Relaxed structures: Cd2SSe

A uniaxial stress strained Cd2SSe along [0001]. Positive strain is tensile. The atoms and the rest of the lattice relaxed, so that the only stress is the imposed one.

Cd2SSe (P3m1), +0.5% uniaxial strain along [0001], relaxed in PBEsol (GPAW):
{"group": "P3m1", "cell": {"a": 4.197, "c": 6.9}, "sites": [["Cd", "1a", 0, 0, 0.4876], ["Cd", "1c", "2/3", "1/3", 0.0094], ["S", "1a", 0, 0, 0.122], ["Se", "1c", "2/3", "1/3", 0.6271]]}

Cd2SSe (P3m1), +1% uniaxial strain along [0001], relaxed in PBEsol (GPAW):
{"group": "P3m1", "cell": {"a": 4.19, "c": 6.935}, "sites": [["Cd", "1a", 0, 0, 0.4869], ["Cd", "1c", "2/3", "1/3", 0.0086], ["S", "1a", 0, 0, 0.1227], ["Se", "1c", "2/3", "1/3", 0.6277]]}

Cd2SSe (P3m1), +1.5% uniaxial strain along [0001], relaxed in PBEsol (GPAW):
{"group": "P3m1", "cell": {"a": 4.183, "c": 6.969}, "sites": [["Cd", "1a", 0, 0, 0.4863], ["Cd", "1c", "2/3", "1/3", 0.0079], ["S", "1a", 0, 0, 0.1235], ["Se", "1c", "2/3", "1/3", 0.6283]]}

Cd2SSe (P3m1), +1.5% uniaxial strain along [0001], other dimensions held, relaxed in PBEsol (GPAW):
{"group": "P3m1", "cell": {"a": 4.204, "c": 6.969}, "sites": [["Cd", "1a", 0, 0, 0.4869], ["Cd", "1c", "2/3", "1/3", 0.0084], ["S", "1a", 0, 0, 0.123], ["Se", "1c", "2/3", "1/3", 0.6277]]}
